Relaxed structures: TiSi

The outermost plane of Ti on both faces of a (010) film of TiSi was replaced by Zr, Hf or W. The film has 8 atoms in its cell. They relaxed, at the in-plane lattice that an earlier step gave it.

A (010) film of TiSi, about 8 Å thick, with Zr for the outermost Ti, relaxed in PBEsol (Quantum ESPRESSO):
8
Lattice="3.6066 0 0 0 3.789 0 0 0 19.1599" pbc="T T F"
Zr 1.803 0 6.137
Si 0 1.894 6.545
Ti 0 0 8.472
Si 1.803 1.894 8.47
Ti 1.803 0 10.688
Si 0 1.894 10.69
Si 1.803 1.894 12.615
Zr 0 0 13.023

A (010) film of TiSi, about 8 Å thick, with W for the outermost Ti, relaxed in PBEsol (Quantum ESPRESSO):
8
Lattice="3.6066 0 0 0 3.789 0 0 0 19.1599" pbc="T T F"
W 1.803 0 6.45
Si 0 1.894 6.48
Ti 0 0 8.428
Si 1.803 1.894 8.572
Si 0 1.894 10.588
Ti 1.803 0 10.732
W 0 0 12.71
Si 1.803 1.894 12.68
